Relaxed structures: Zr2Ge

In Zr2Ge, every Ge atom was replaced by Al, Co, Ni or Ga. Each began in the structure of Zr2Ge, and the atoms and the lattice relaxed within its symmetry.

Zr2Ge (I4/mcm), relaxed in HISS+SOC:
{"group": "I4/mcm", "cell": {"a": 6.658, "c": 5.367}, "sites": [["Ge", "4a", 0, 0, 0.25], ["Zr", "8h", 0.1561, 0.3439, 0]]}

Zr2Al (I4/mcm), relaxed in HISS+SOC:
{"group": "I4/mcm", "cell": {"a": 6.872, "c": 5.351}, "sites": [["Al", "4a", 0, 0, 0.25], ["Zr", "8h", 0.1509, 0.3491, 0]]}

Zr2Co (I4/mcm), relaxed in HISS+SOC:
{"group": "I4/mcm", "cell": {"a": 6.236, "c": 5.659}, "sites": [["Co", "4a", 0, 0, 0.25], ["Zr", "8h", 0.1788, 0.3212, 0.5]]}

Zr2Ni (I4/mcm), relaxed in HISS+SOC:
{"group": "I4/mcm", "cell": {"a": 6.427, "c": 5.333}, "sites": [["Ni", "4a", 0, 0, 0.25], ["Zr", "8h", 0.1664, 0.3336, 0.5]]}

Zr2Ga (I4/mcm), relaxed in HISS+SOC:
{"group": "I4/mcm", "cell": {"a": 6.762, "c": 5.345}, "sites": [["Ga", "4a", 0, 0, 0.25], ["Zr", "8h", 0.153, 0.347, 0]]}
